KSrMg4 (F-43m)

KSrMg4 was built from BaSrMg4 (F-43m) by replacing Ba by K.

Method
Our DFT code relaxed the cell in r2SCAN, with our DFT code's soft PAW datasets, plane waves to 500 eV, Gaussian smearing of 0.1 eV. A copy was also relaxed with PBEsol (our DFT code).

Computing times, on virtual CPUs of a shared AMD EPYC server
Method | k-points | One run
r2SCAN (our DFT code) | 7×7×7 | 30 s on 1 CPU
PBEsol (our DFT code) | 7×7×7 | 22 s on 1 CPU
SCAN (GPAW) | 7×7×7 | not given
mBEEF (VASP) | 7×7×7 | not given
HSE06 (our DFT code) | 6×6×6 | 46 s on 4 CPUs
One run is the wall time to compute the 6-atom cell from scratch, at fixed geometry with those k-points, plus any analysis of its bands, orbitals and charges, which differs between methods.

The plasma energy is the unscreened one, from the bands' slopes on the Fermi surface, which was sampled on a fine grid of its own, and not on the k-mesh. It is not the plasmon's energy, which is shifted by transitions between bands. Among metals that have been measured, Drude fits to optical data mostly come within 10% of such values for simple and noble metals. They are up to about 40% lower for transition metals and their compounds, and lower still for strongly correlated ones. The resistivity is only the part that phonons cause in a perfect, ordered crystal, by the Boltzmann equation with harmonic phonons and no thermal expansion. In tests, half of 74 compounds measured 1.1 to 2 times r2SCAN's value, or 1.2 to 2.1 times PBEsol's, in part from their defects. A quarter measured more, carbides often several times as much, and a few about a third less than was computed.

Structure
The crystal is cubic (F-43m). Its primitive cell in extended XYZ format, in Å:
6
Lattice="0 4.6026 4.6026 4.6026 0 4.6026 4.6026 4.6026 0" pbc="T T T"
Mg 5.75 3.455 5.75
Mg 5.75 5.75 3.455
Mg 3.455 3.455 3.455
Mg 3.455 5.75 5.75
Sr 6.904 6.904 6.904
K 0 0 0

Properties
Property | r2SCAN | PBEsol
Formation energy (eV/atom) | 0.042 | 0.032
Volume per atom (Å³) | 32.50 | 31.51
Resistivity from phonons at 300 K (mean over directions), in μΩ cm | 23.7 | 24.0
Drude plasma energy (mean over directions), in eV | 4.18 | 4.09

It has no band gap in r2SCAN. It has none in HSE06 either.

Stability
At 0 K, r2SCAN finds no imaginary vibration in a supercell of 48 atoms. In r2SCAN it is unstable against its elements.